Relaxed structures: PdSe2

In PdSe2, every Se atom was replaced by S or Te. Each began in the structure of PdSe2, and the atoms and the lattice relaxed within its symmetry.

PdSe2 (Pa-3), relaxed in LDA (SIESTA):
{"group": "Pa-3", "cell": {"a": 6.128}, "sites": [["Pd", "4b", 0, 0, 0.5], ["Se", "8c", 0.1209, 0.1209, 0.1209]]}

PdS2 (Pa-3), relaxed in rVV10 (our DFT code):
{"group": "Pa-3", "cell": {"a": 6.016}, "sites": [["Pd", "4b", 0, 0, 0.5], ["S", "8c", 0.0992, 0.0992, 0.0992]]}

PdS2 (Pa-3), relaxed in r2SCAN+rVV10 (our DFT code):
{"group": "Pa-3", "cell": {"a": 5.899}, "sites": [["Pd", "4b", 0, 0, 0.5], ["S", "8c", 0.0995, 0.0995, 0.0995]]}

PdS2 (Pa-3), relaxed in LDA (SIESTA):
{"group": "Pa-3", "cell": {"a": 5.81}, "sites": [["Pd", "4b", 0, 0, 0.5], ["S", "8c", 0.1026, 0.1026, 0.1026]]}

PdTe2 (Pa-3), relaxed in rVV10 (our DFT code):
{"group": "Pa-3", "cell": {"a": 6.77}, "sites": [["Pd", "4b", 0, 0, 0.5], ["Te", "8c", 0.128, 0.128, 0.128]]}

PdTe2 (Pa-3), relaxed in LDA (SIESTA):
{"group": "Pa-3", "cell": {"a": 6.557}, "sites": [["Pd", "4b", 0, 0, 0.5], ["Te", "8c", 0.1324, 0.1324, 0.1324]]}

PdS2 (Pa-3), held on the lattice of PdSe2, relaxed in rVV10 (our DFT code):
{"group": "Pa-3", "cell": {"a": 6.335}, "sites": [["Pd", "4b", 0, 0, 0.5], ["S", "8c", 0.0948, 0.0948, 0.0948]]}

PdS2 (Pa-3), held on the lattice of PdSe2, relaxed in LDA (SIESTA):
{"group": "Pa-3", "cell": {"a": 6.127}, "sites": [["Pd", "4b", 0, 0, 0.5], ["S", "8c", 0.0986, 0.0986, 0.0986]]}
